Relaxed structures: In2Ga2AsSb3

In In2Ga2AsSb3, one In atom in 8 (site 2 of 2) was replaced by Zn or Ge. All runs used one cell of 32 atoms, in which the atoms and the lattice relaxed.

In2Ga2AsSb3 (Pm), relaxed in r2SCAN+rVV10:
{"group": "Pm", "cell": {"a": 7.225, "b": 4.349, "c": 7.593, "beta": 90.19}, "sites": [["As", "1b", 0.3898, 0.5, 0.6802], ["Ga", "1a", 0.4937, 0, 0.8253], ["Ga", "1a", 0.9932, 0, 0.1612], ["In", "1b", 0.0233, 0.5, 0.6707], ["In", "1b", 0.4947, 0.5, 0.3448], ["Sb", "1a", 0.3592, 0, 0.1514], ["Sb", "1a", 0.8621, 0, 0.8397], ["Sb", "1b", 0.8837, 0.5, 0.3268]]}

In2Ga2AsSb3 (Pm), relaxed in HSE06:
{"group": "Pm", "cell": {"a": 7.25, "b": 4.378, "c": 7.632, "beta": 90.17}, "sites": [["As", "1b", 0.3889, 0.5, 0.6795], ["Ga", "1a", 0.4938, 0, 0.8254], ["Ga", "1a", 0.9934, 0, 0.1616], ["In", "1b", 0.0219, 0.5, 0.6704], ["In", "1b", 0.4944, 0.5, 0.3444], ["Sb", "1a", 0.3602, 0, 0.1523], ["Sb", "1a", 0.8634, 0, 0.8395], ["Sb", "1b", 0.8835, 0.5, 0.3268]]}

Zn substituting for In (site 2 of 2) in In2Ga2AsSb3 (Pm), 1 in 8, relaxed in r2SCAN:
32
Lattice="-7.2347 0 -7.5937 7.2553 0 -7.6133 7.245 -8.6282 -0.0098" pbc="T T T"
Sb 2.614 -4.325 -14.059
Ga 7.209 -8.585 -13.978
In 3.664 -6.471 -12.573
Sb 6.477 -6.471 -12.57
In 3.604 -2.153 -12.577
Zn 7.475 -6.471 -10.134
In 0.173 -2.13 -10.099
As 2.832 -6.471 -10.039
As 9.937 -6.471 -10.047
As 2.83 -2.156 -10.03
Ga 10.807 -8.589 -8.957
Ga 3.64 -8.625 -8.931
Sb 6.303 -8.49 -8.909
Sb 6.303 -4.453 -8.909
Ga 3.64 -4.318 -8.931
Sb -1.013 -4.315 -8.804
Sb 2.604 -8.62 -6.467
Ga 7.199 -8.618 -6.452
Sb 9.848 -8.617 -6.465
Sb 2.604 -4.323 -6.467
Ga 7.199 -4.324 -6.452
Ga -0.047 -4.358 -6.365
Sb 6.39 -6.471 -5.127
Sb 6.41 -2.164 -5.135
Sb -0.835 -2.15 -5.125
In 3.594 -2.161 -4.974
In 3.575 -6.471 -4.93
In 7.426 -6.471 -2.527
In 0.162 -2.184 -2.495
As 2.82 -2.158 -2.427
Ga 3.551 -4.354 -1.343
Sb 6.222 -8.627 -1.21

Zn substituting for In (site 2 of 2) in In2Ga2AsSb3 (Pm), 1 in 8, relaxed in PBEsol:
32
Lattice="-7.2003 0 -7.5608 7.2202 0 -7.5796 7.2102 -8.5916 -0.0094" pbc="T T T"
Sb 2.602 -4.306 -13.997
Ga 7.169 -8.545 -13.914
In 3.644 -6.444 -12.517
Sb 6.445 -6.444 -12.5
In 3.585 -2.143 -12.521
Zn 7.448 -6.444 -10.088
As 2.82 -6.444 -9.994
As 9.888 -6.444 -10.003
In 0.173 -2.122 -10.05
As 2.818 -2.148 -9.985
Ga 3.622 -8.589 -8.897
Ga 10.752 -8.553 -8.921
Sb 6.276 -8.444 -8.879
Sb 6.276 -4.443 -8.879
Ga 3.622 -4.299 -8.897
Sb -1.01 -4.297 -8.767
Sb 2.592 -8.582 -6.441
Ga 7.16 -8.584 -6.426
Sb 9.802 -8.581 -6.437
Sb 2.592 -4.305 -6.441
Ga 7.16 -4.304 -6.426
Ga -0.051 -4.342 -6.334
Sb 6.361 -6.444 -5.102
Sb 6.379 -2.155 -5.107
Sb -0.831 -2.141 -5.097
In 3.575 -2.153 -4.95
In 3.559 -6.444 -4.909
In 7.393 -6.444 -2.514
In 0.163 -2.174 -2.479
As 2.808 -2.148 -2.414
Ga 3.531 -4.334 -1.341
Sb 6.19 -8.59 -1.206

Zn substituting for In (site 2 of 2) in In2Ga2AsSb3 (Pm), 1 in 8, relaxed in r2SCAN+rVV10:
32
Lattice="-7.204 0 -7.5561 7.2253 0 -7.5763 7.2146 -8.5791 -0.0101" pbc="T T T"
Sb 2.601 -4.301 -13.991
Ga 7.178 -8.535 -13.911
In 3.651 -6.434 -12.51
Sb 6.451 -6.434 -12.503
In 3.591 -2.141 -12.514
Zn 7.449 -6.434 -10.084
As 2.822 -6.434 -9.989
As 9.896 -6.434 -9.996
In 0.176 -2.119 -10.048
As 2.821 -2.144 -9.979
Ga 3.626 -8.576 -8.888
Ga 10.761 -8.54 -8.913
Sb 6.275 -8.439 -8.87
Sb 6.275 -4.43 -8.87
Ga 3.626 -4.293 -8.888
Sb -1.012 -4.291 -8.761
Sb 2.592 -8.57 -6.438
Ga 7.167 -8.569 -6.423
Sb 9.805 -8.568 -6.434
Sb 2.592 -4.298 -6.438
Ga 7.167 -4.299 -6.423
Ga -0.048 -4.334 -6.334
Sb 6.363 -6.434 -5.101
Sb 6.383 -2.152 -5.109
Sb -0.831 -2.137 -5.099
In 3.561 -6.434 -4.904
In 3.581 -2.149 -4.948
In 7.399 -6.434 -2.515
In 0.166 -2.17 -2.482
As 2.81 -2.145 -2.413
Ga 3.536 -4.329 -1.337
Sb 6.192 -8.578 -1.205

Zn substituting for In (site 2 of 2) in In2Ga2AsSb3 (Pm), 1 in 8, relaxed in HSE06:
32
Lattice="-7.2413 0 -7.6047 7.2544 0 -7.6172 7.2478 -8.6356 -0.0062" pbc="T T T"
Sb 2.611 -4.327 -14.073
Ga 7.206 -8.594 -13.986
In 3.654 -6.477 -12.589
Sb 6.461 -6.477 -12.584
In 3.6 -2.156 -12.592
As 2.823 -6.477 -10.054
Zn 7.476 -6.477 -10.136
As 9.954 -6.477 -10.058
In 0.164 -2.128 -10.103
As 2.82 -2.156 -10.045
Ga 10.814 -8.598 -8.967
Ga 3.631 -8.634 -8.944
Sb 6.295 -8.504 -8.907
Sb 6.295 -4.45 -8.907
Ga 3.631 -4.319 -8.944
Sb -1.01 -4.317 -8.816
Sb 2.604 -8.626 -6.47
Sb 9.852 -8.626 -6.469
Sb 2.604 -4.327 -6.47
Ga 7.2 -8.629 -6.447
Ga -0.049 -4.359 -6.369
Ga 7.2 -4.324 -6.447
Sb 6.392 -6.477 -5.123
Sb -0.842 -2.154 -5.12
Sb 6.406 -2.164 -5.126
In 3.593 -2.162 -4.981
In 3.581 -6.477 -4.94
In 7.425 -6.477 -2.521
In 0.157 -2.19 -2.492
As 2.814 -2.162 -2.435
Ga 3.56 -4.355 -1.35
Sb -1.016 -0.001 -1.205

Ge substituting for In (site 2 of 2) in In2Ga2AsSb3 (Pm), 1 in 8, relaxed in r2SCAN:
32
Lattice="-7.233 0 -7.5979 7.2326 0 -7.5976 7.2328 -8.7558 0.0001" pbc="T T T"
Sb 2.618 -4.38 -14.034
Ga -0.026 -0.008 -13.933
In 3.577 -6.567 -12.566
Sb 6.419 -6.567 -12.64
In 3.578 -2.188 -12.578
Ge 7.372 -6.567 -10.11
In 0.177 -2.203 -10.115
As 2.801 -6.567 -10.025
As 9.941 -6.567 -10.007
As 2.834 -2.206 -10.023
Ga 3.576 -8.729 -8.951
Ga 3.576 -4.404 -8.951
Sb 6.284 -8.686 -8.875
Sb 6.284 -4.448 -8.875
Ga 3.535 -0.015 -8.941
Sb -1.017 -4.373 -8.782
Sb 9.851 -8.753 -6.436
Ga 7.203 -8.713 -6.389
Sb 2.623 -4.376 -6.448
Ga 7.203 -4.421 -6.389
Sb -4.609 -0.002 -6.448
Ga -0.025 -4.37 -6.335
Sb 6.359 -6.567 -5.099
Sb -0.835 -2.157 -5.142
Sb 6.398 -2.221 -5.142
In 3.528 -6.567 -4.962
In 3.579 -2.19 -4.981
In 7.376 -6.567 -2.483
In 0.177 -2.175 -2.517
As 2.834 -2.171 -2.426
Ga 3.535 -4.363 -1.343
Sb -1.017 -0.004 -1.184

Ge substituting for In (site 2 of 2) in In2Ga2AsSb3 (Pm), 1 in 8, relaxed in PBEsol:
32
Lattice="-7.1874 0 -7.5603 7.1917 0 -7.5644 7.1895 -8.7256 -0.0021" pbc="T T T"
Sb 2.61 -4.368 -13.966
Ga -0.022 -0.01 -13.867
Sb 6.394 -6.544 -12.582
In 3.566 -6.544 -12.504
In 3.557 -2.181 -12.519
Ge 7.33 -6.544 -10.061
In 0.179 -2.207 -10.068
As 2.792 -6.544 -9.976
As 9.881 -6.544 -9.963
As 2.824 -2.201 -9.974
Ga 3.565 -8.7 -8.917
Ga 3.565 -4.389 -8.917
Ga 3.506 -0.012 -8.903
Sb 6.257 -8.666 -8.839
Sb 6.257 -4.422 -8.839
Sb -1.014 -4.365 -8.741
Ga 7.157 -8.678 -6.358
Sb 9.797 -8.72 -6.405
Sb 2.615 -4.356 -6.426
Ga 7.157 -4.41 -6.358
Sb -4.574 -0.006 -6.424
Ga -0.024 -4.353 -6.305
Sb 6.311 -6.544 -5.072
Sb 6.361 -2.216 -5.119
Sb -0.829 -2.147 -5.117
In 3.555 -2.182 -4.957
In 3.494 -6.544 -4.943
In 7.335 -6.544 -2.473
In 0.177 -2.155 -2.505
As 2.822 -2.161 -2.412
Ga 3.504 -4.35 -1.341
Sb 6.173 -8.723 -1.18

Ge substituting for In (site 2 of 2) in In2Ga2AsSb3 (Pm), 1 in 8, relaxed in r2SCAN+rVV10:
32
Lattice="-7.1995 0 -7.5585 7.2003 0 -7.5594 7.1999 -8.71 -0.0005" pbc="T T T"
Sb 2.605 -4.358 -13.963
Ga -0.025 -0.008 -13.862
Sb 6.394 -6.533 -12.574
In 3.566 -6.533 -12.503
In 3.564 -2.177 -12.514
Ge 7.34 -6.533 -10.056
In 0.18 -2.195 -10.062
As 2.792 -6.533 -9.973
As 9.895 -6.533 -9.957
As 2.825 -2.196 -9.97
Ga 3.564 -8.684 -8.908
Ga 3.564 -4.381 -8.908
Ga 3.516 -0.013 -8.897
Sb 6.254 -8.644 -8.831
Sb 6.254 -4.421 -8.831
Sb -1.017 -4.352 -8.736
Ga 7.168 -8.665 -6.357
Sb 9.805 -8.707 -6.404
Sb 2.612 -4.351 -6.42
Ga 7.168 -4.4 -6.357
Sb -4.588 -0.004 -6.42
Ga -0.026 -4.347 -6.303
Sb 6.327 -6.533 -5.069
Sb 6.369 -2.211 -5.115
Sb -0.831 -2.144 -5.115
In 3.564 -2.178 -4.955
In 3.511 -6.533 -4.938
In 7.347 -6.533 -2.468
In 0.18 -2.16 -2.503
As 2.825 -2.159 -2.412
Ga 3.516 -4.342 -1.338
Sb -1.018 -0.003 -1.177

Ge substituting for In (site 2 of 2) in In2Ga2AsSb3 (Pm), 1 in 8, relaxed in HSE06:
32
Lattice="-7.2023 0 -7.5905 7.1933 0 -7.5821 7.1978 -8.8176 0.0042" pbc="T T T"
Sb 2.619 -4.416 -13.987
Ga -0.019 -0.019 -13.913
Sb 6.402 -6.613 -12.605
In 3.549 -2.201 -12.555
In 3.559 -6.613 -12.535
Ge 7.319 -6.613 -10.088
In 0.171 -2.243 -10.1
As 2.782 -6.613 -10.007
As 9.844 -6.613 -9.989
As 2.826 -2.238 -10.001
Ga 3.546 -8.777 -8.957
Ga 3.546 -4.449 -8.957
Sb 6.276 -8.747 -8.872
Sb 6.276 -4.48 -8.872
Ga 3.466 -0.025 -8.933
Sb -1.032 -4.414 -8.769
Ga 7.175 -8.762 -6.365
Sb 9.821 -8.811 -6.396
Ga 7.175 -4.464 -6.365
Sb 2.632 -4.401 -6.437
Sb -4.566 -0.007 -6.441
Ga -0.014 -4.39 -6.327
Sb 6.308 -6.613 -5.083
Sb -0.832 -2.164 -5.141
Sb 6.366 -2.245 -5.137
In 3.482 -6.613 -4.962
In 3.553 -2.208 -4.969
In 7.329 -6.613 -2.47
In 0.175 -2.166 -2.514
As 2.83 -2.171 -2.415
Ga 3.47 -4.384 -1.347
Sb 6.17 -8.812 -1.178
